Monoclinic Ba2Sr2Au4AsP3 from first principles

Ba2Sr2Au4AsP3 was derived from SrAuP (I-4m2) by making a 1 + 1 superlattice of Sr and Ba (001) planes (on the ordered crystal's own axes), then replacing 25% of the P by As in an ordered pattern.

Structure relaxed by r2SCAN in a DFT program. Relaxed separately: the hybrid HSE06, PBEsol and the machine-learned potential PET-MAD-S 1.6.

Computing times, on virtual CPUs of a shared Intel Xeon server
Method | k-points | One run
r2SCAN | 5×5×5 | 5.8 min on 2 CPUs
PBEsol | 5×5×5 | 3 min on 2 CPUs
r2SCAN (second run) | 5×5×5 | 5.4 min on 1 CPU
HSE06 | 5×5×5 | 4 min on 8 CPUs
PET-MAD-S 1.6 | n/a | under 1 s on 1 CPU
One run is the wall time to compute the 12-atom cell from scratch, at fixed geometry with those k-points, plus any analysis of its bands, orbitals and charges, which differs between methods.

The formation energy's elemental references include orthorhombic P. HSE06 tends to make a metal's bands too wide and its moments too large, so a GGA is often nearer to measurement. The density of states is a broadened average over interpolated bands, and can be 20% or more from the value at the Fermi level itself.

The crystal is monoclinic, C2 (No. 5), with a = 6.263 Å, b = 15.293 Å, c = 6.265 Å, β = 90.6°. Its sites are As 2a (0, 0.0769, 0); P 2b (0, 0.5740, 1/2), 2a (0, 0.9184, 0), 2b (0, 0.4236, 1/2); Ba 4c (0.247, 0.2503, 0.247); Sr 2a (0, 1/2, 0), 2b (0, 0.9998, 1/2); Au 4c (0.249, 0.3416, 0.748), 4c (0.261, 0.1617, 0.738).

At 0 K, PET-MAD-S 1.6 finds no imaginary vibration in a supercell of 48 atoms.

Property | Method and value
Formation energy (eV/atom) | r2SCAN gives −0.954, HSE06 gives −0.878, PBEsol gives −0.851, PET-MAD-S 1.6 gives −0.967
Volume per atom (Å³) | r2SCAN gives 25.00, HSE06 gives 24.99, PBEsol gives 24.14, PET-MAD-S 1.6 gives 25.01
Bulk modulus (GPa) | PET-MAD-S 1.6 gives 63
Density of states within 0.4 eV of E_F (states/eV per atom) | r2SCAN gives 0.20, HSE06 gives 0.12, PBEsol gives 0.28

It has no band gap in r2SCAN. It has none in HSE06 either.